Relaxed structures: LaScPd2

In LaScPd2, every Sc atom was replaced by Ti, Zr or Hf. Each began in the structure of LaScPd2, and the atoms and the lattice relaxed within its symmetry.

LaScPd2 (P4/mmm), relaxed in PBEsol (our DFT code):
{"group": "P4/mmm", "cell": {"a": 3.329, "c": 7.275}, "sites": [["La", "1a", 0, 0, 0], ["Pd", "2h", 0.5, 0.5, 0.2939], ["Sc", "1b", 0, 0, 0.5]]}

LaScPd2 (P4/mmm), relaxed in BEEF-vdW (VASP):
{"group": "P4/mmm", "cell": {"a": 3.464, "c": 7.239}, "sites": [["La", "1a", 0, 0, 0], ["Pd", "2h", 0.5, 0.5, 0.2913], ["Sc", "1b", 0, 0, 0.5]]}

LaScPd2 (P4/mmm), relaxed in r2SCAN+SOC (our DFT code):
{"group": "P4/mmm", "cell": {"a": 3.392, "c": 7.275}, "sites": [["La", "1a", 0, 0, 0], ["Pd", "2h", 0.5, 0.5, 0.2944], ["Sc", "1b", 0, 0, 0.5]]}

LaTiPd2 (P4/mmm), relaxed in PBEsol (our DFT code):
{"group": "P4/mmm", "cell": {"a": 3.19, "c": 7.433}, "sites": [["La", "1a", 0, 0, 0], ["Pd", "2h", 0.5, 0.5, 0.309], ["Ti", "1b", 0, 0, 0.5]]}

LaTiPd2 (P4/mmm), relaxed in BEEF-vdW (VASP):
{"group": "P4/mmm", "cell": {"a": 3.284, "c": 7.496}, "sites": [["La", "1a", 0, 0, 0], ["Pd", "2h", 0.5, 0.5, 0.3082], ["Ti", "1b", 0, 0, 0.5]]}

LaTiPd2 (P4/mmm), relaxed in r2SCAN+SOC (our DFT code):
{"group": "P4/mmm", "cell": {"a": 3.227, "c": 7.507}, "sites": [["La", "1a", 0, 0, 0], ["Pd", "2h", 0.5, 0.5, 0.311], ["Ti", "1b", 0, 0, 0.5]]}

LaZrPd2 (P4/mmm), relaxed in PBEsol (our DFT code):
{"group": "P4/mmm", "cell": {"a": 3.373, "c": 7.312}, "sites": [["La", "1a", 0, 0, 0], ["Pd", "2h", 0.5, 0.5, 0.2996], ["Zr", "1b", 0, 0, 0.5]]}

LaZrPd2 (P4/mmm), relaxed in BEEF-vdW (VASP):
{"group": "P4/mmm", "cell": {"a": 3.458, "c": 7.399}, "sites": [["La", "1a", 0, 0, 0], ["Pd", "2h", 0.5, 0.5, 0.2983], ["Zr", "1b", 0, 0, 0.5]]}

LaZrPd2 (P4/mmm), relaxed in r2SCAN+SOC (our DFT code):
{"group": "P4/mmm", "cell": {"a": 3.402, "c": 7.445}, "sites": [["La", "1a", 0, 0, 0], ["Pd", "2h", 0.5, 0.5, 0.3024], ["Zr", "1b", 0, 0, 0.5]]}

LaHfPd2 (P4/mmm), relaxed in PBEsol (our DFT code):
{"group": "P4/mmm", "cell": {"a": 3.337, "c": 7.376}, "sites": [["Hf", "1b", 0, 0, 0.5], ["La", "1a", 0, 0, 0], ["Pd", "2h", 0.5, 0.5, 0.3013]]}

LaHfPd2 (P4/mmm), relaxed in BEEF-vdW (VASP):
{"group": "P4/mmm", "cell": {"a": 3.408, "c": 7.492}, "sites": [["Hf", "1b", 0, 0, 0.5], ["La", "1a", 0, 0, 0], ["Pd", "2h", 0.5, 0.5, 0.3015]]}

LaHfPd2 (P4/mmm), relaxed in r2SCAN+SOC (our DFT code):
{"group": "P4/mmm", "cell": {"a": 3.357, "c": 7.513}, "sites": [["Hf", "1b", 0, 0, 0.5], ["La", "1a", 0, 0, 0], ["Pd", "2h", 0.5, 0.5, 0.3042]]}

LaTiPd2 (P4/mmm), held on the lattice of LaScPd2, relaxed in r2SCAN (our DFT code):
{"group": "P4/mmm", "cell": {"a": 3.388, "c": 7.291}, "sites": [["La", "1a", 0, 0, 0], ["Pd", "2h", 0.5, 0.5, 0.3111], ["Ti", "1b", 0, 0, 0.5]]}

LaTiPd2 (P4/mmm), held on the lattice of LaScPd2, relaxed in PBEsol (our DFT code):
{"group": "P4/mmm", "cell": {"a": 3.329, "c": 7.275}, "sites": [["La", "1a", 0, 0, 0], ["Pd", "2h", 0.5, 0.5, 0.3102], ["Ti", "1b", 0, 0, 0.5]]}

LaTiPd2 (P4/mmm), held on the lattice of LaScPd2, relaxed in BEEF-vdW (VASP):
{"group": "P4/mmm", "cell": {"a": 3.465, "c": 7.237}, "sites": [["La", "1a", 0, 0, 0], ["Pd", "2h", 0.5, 0.5, 0.3067], ["Ti", "1b", 0, 0, 0.5]]}

LaTiPd2 (P4/mmm), held on the lattice of LaScPd2, relaxed in r2SCAN+SOC (our DFT code):
{"group": "P4/mmm", "cell": {"a": 3.392, "c": 7.275}, "sites": [["La", "1a", 0, 0, 0], ["Pd", "2h", 0.5, 0.5, 0.3108], ["Ti", "1b", 0, 0, 0.5]]}
